Crystal record: Be4CdSnS6 (P2/m)

Be4CdSnS6 was modelled from Mg4CdZnS6 (P2/m; itself made from Mg2ZnO3 by substitution) by replacing Zn by Sn, then replacing Mg by Be.

The geometry is from PBEsol (our DFT code, 420 eV cutoff) under symmetry constraints. Values from the machine-learned potential PET-OMat-S, the hybrid HSE06 (our DFT code) and the hybrid HSE12s (our DFT code) follow a separate relaxation.

Computing times, on virtual CPUs of a shared AMD EPYC server
Method | k-points | One run
PBEsol (our DFT code) | 5×8×3 | 24 s on 1 CPU
MS-PBEl (VASP) | 5×8×3 | not given
r2SCAN (GPAW) | 5×8×3 | not given
HSE06 (our DFT code) | 5×8×3 | 65 s on 2 CPUs
HSE12s (our DFT code) | 5×8×3 | 67 s on 2 CPUs
PET-OMat-S | n/a | under 1 s on 1 CPU
One run is the wall time to compute the 12-atom cell from scratch, at fixed geometry with those k-points, plus any analysis of its bands, orbitals and charges, which differs between methods.

A machine-learned potential finds that this structure, once disturbed, distorts and gains at least 227 meV per atom. The formation energy's elemental references include the S8 molecule. HSE12s is a refit of the screened hybrid HSE06, with more exact exchange of half the range. The density of states is a broadened average over interpolated bands, and can be 20% or more from the value at the Fermi level itself. A review of the runs doubts the volume per atom and band gap from HSE06 (our DFT code), HSE12s (our DFT code) and PET-OMat-S, as this method may have relaxed the cell to another structure than the given one.

Property | Method and value
Formation energy (eV/atom) | PBEsol gives −0.499, PET-OMat-S gives −0.434, HSE06 gives −0.484
Volume per atom (Å³) | PBEsol gives 14.97, PET-OMat-S gives 16.58, HSE06 gives 16.26, HSE12s gives 16.25
Bulk modulus (GPa) | PBEsol gives 89
Density of states within 0.4 eV of E_F (states/eV per atom) | PBEsol gives 0.05
Shear modulus (GPa) | PBEsol gives 44
Debye temperature from elasticity (K) | PBEsol gives 436

It has no band gap in PBEsol.

At 0 K, PBEsol finds it unstable, with imaginary vibration at the zone centre (down to 207i cm⁻¹).

data_Be4CdSnS6
_symmetry_space_group_name_H-M 'P2/m'
_symmetry_Int_Tables_number 10
_cell_length_a 5.95
_cell_length_b 3.406
_cell_length_c 8.862
_cell_angle_alpha 90
_cell_angle_beta 90.84
_cell_angle_gamma 90
loop_
_atom_site_label
_atom_site_fract_x
_atom_site_fract_y
_atom_site_fract_z
Be1 0.1717 0.5 0.3487
Be2 0.3372 0 0.6521
S1 0.1826 0.5 0.784
S2 0.3344 0 0.2162
S3 0 0 0.5
S4 0.5 0.5 0.5
Sn1 0 0 0
Cd1 0.5 0.5 0